Relaxed structures: WMo3

Films of WMo3 with (0001) faces were cut to different thicknesses. Each has the bulk's composition, and bare surfaces. Indices refer to the conventional cell of the ordered crystal (R-3m). On the cubic axes of the simpler crystal in which Mo and W aren't told apart, (0001) is of the type {111}. The in-plane lattice was held at the bulk's, and all atoms relaxed.

WMo3 (R-3m), relaxed in PBE (Quantum ESPRESSO):
{"group": "R-3m", "cell": {"a": 8.958, "c": 2.746}, "sites": [["Mo", "9d", 0, 0.5, 0.5], ["W", "3b", 0, 0, 0.5]]}

The (0001) surface of WMo3 (R-3m), 3.7 Å film, relaxed in PBE (Quantum ESPRESSO):
16
Lattice="8.9582 0 0 -4.4791 7.758 0 0 0 15.7433" pbc="T T F"
W 4.479 2.586 6.671
Mo 0 2.281 6.765
Mo -2.504 6.617 6.765
Mo 2.504 6.617 6.765
Mo 4.479 0.08 7.416
Mo 2.309 3.839 7.416
Mo 6.649 3.839 7.416
W 0 5.172 7.816
W 0 0 7.927
Mo 2.309 1.333 8.327
Mo 6.649 1.333 8.327
Mo 4.479 5.092 8.327
Mo 0 2.891 8.978
Mo -1.976 6.313 8.978
Mo 1.976 6.313 8.978
W 4.479 2.586 9.073

The (0001) surface of WMo3 (R-3m), 4.6 Å film, relaxed in PBE (Quantum ESPRESSO):
20
Lattice="8.9582 0 0 -4.4791 7.758 0 0 0 16.6577" pbc="T T F"
Mo 0 2.623 6.753
W 4.479 2.586 6.793
Mo -2.208 6.447 6.753
Mo 2.208 6.447 6.753
W 0 0 7.439
Mo 4.479 0.001 7.493
Mo 2.241 3.878 7.493
Mo 6.718 3.878 7.493
Mo 2.24 1.293 8.329
Mo 6.719 1.293 8.329
W 0 5.172 8.329
Mo 4.479 5.172 8.329
Mo 0 2.585 9.165
W 4.479 2.586 9.219
Mo -2.241 6.466 9.165
Mo 2.241 6.466 9.165
W 0 0 9.864
Mo -2.208 3.897 9.905
Mo 2.208 3.897 9.905
Mo 0 7.722 9.905

The (0001) surface of WMo3 (R-3m), 5.5 Å film, relaxed in PBE (Quantum ESPRESSO):
24
Lattice="8.9582 0 0 -4.4791 7.758 0 0 0 17.5721" pbc="T T F"
Mo 0 2.615 6.802
W 4.479 2.586 6.83
Mo -2.214 6.45 6.802
Mo 2.214 6.45 6.802
W 0 0 7.523
Mo 4.479 0.011 7.529
Mo 2.249 3.873 7.529
Mo 6.709 3.873 7.529
Mo 2.234 1.29 8.229
Mo 6.724 1.29 8.229
W 0 5.172 8.203
Mo 4.479 5.178 8.229
Mo 0 2.58 9.344
Mo -2.245 6.468 9.344
Mo 2.245 6.468 9.344
W 4.479 2.586 9.369
W 0 0 10.049
Mo -2.23 3.885 10.043
Mo 2.23 3.885 10.043
Mo 0 7.747 10.043
W 0 5.172 10.742
Mo 2.265 1.308 10.77
Mo 6.693 1.308 10.77
Mo 4.479 5.143 10.77
